Relaxed structures: HfZr2TiO8

In HfZr2TiO8, every Ti atom was replaced by Si, Ge or Nb. Each began in the structure of HfZr2TiO8, and the atoms and the lattice relaxed within its symmetry.

HfZr2TiO8 (P2/m), unstable to distortion according to a learned potential, relaxed in PBEsol (VASP):
{"group": "P2/m", "cell": {"a": 6.096, "b": 3.539, "c": 6.114, "beta": 109.64}, "sites": [["Hf", "1e", 0.5, 0.5, 0], ["O", "2m", 0.1354, 0, 0.3804], ["O", "2m", 0.3822, 0, 0.1333], ["O", "2n", 0.1277, 0.5, 0.8749], ["O", "2n", 0.3825, 0.5, 0.6215], ["Ti", "1g", 0.5, 0, 0.5], ["Zr", "1a", 0, 0, 0], ["Zr", "1f", 0, 0.5, 0.5]]}

HfZr2SiO8 (Pmmm), unstable to distortion according to a learned potential, relaxed in PBEsol (VASP):
{"group": "Pmmm", "cell": {"a": 3.114, "b": 6.606, "c": 6.724}, "sites": [["Hf", "1f", 0.5, 0.5, 0], ["O", "2m", 0, 0.3062, 0], ["O", "2n", 0, 0.2205, 0.5], ["O", "2s", 0.5, 0, 0.1978], ["O", "2t", 0.5, 0.5, 0.3221], ["Si", "1g", 0, 0.5, 0.5], ["Zr", "1a", 0, 0, 0], ["Zr", "1d", 0.5, 0, 0.5]]}

HfZr2GeO8 (P2/m), relaxed in PBEsol (VASP):
{"group": "P2/m", "cell": {"a": 5.938, "b": 3.424, "c": 6.5, "beta": 107.22}, "sites": [["Ge", "1g", 0.5, 0, 0.5], ["Hf", "1e", 0.5, 0.5, 0], ["O", "2m", 0.161, 0, 0.3956], ["O", "2m", 0.3623, 0, 0.1077], ["O", "2n", 0.1111, 0.5, 0.8516], ["O", "2n", 0.4057, 0.5, 0.6398], ["Zr", "1a", 0, 0, 0], ["Zr", "1f", 0, 0.5, 0.5]]}

HfZr2SiO8 (P2/m), held on the lattice of HfZr2TiO8, relaxed in PBEsol (VASP):
{"group": "P2/m", "cell": {"a": 6.096, "b": 3.539, "c": 6.114, "beta": 109.64}, "sites": [["Hf", "1e", 0.5, 0.5, 0], ["O", "2m", 0.1514, 0, 0.3895], ["O", "2m", 0.3868, 0, 0.1422], ["O", "2n", 0.127, 0.5, 0.8729], ["O", "2n", 0.3878, 0.5, 0.619], ["Si", "1g", 0.5, 0, 0.5], ["Zr", "1a", 0, 0, 0], ["Zr", "1f", 0, 0.5, 0.5]]}
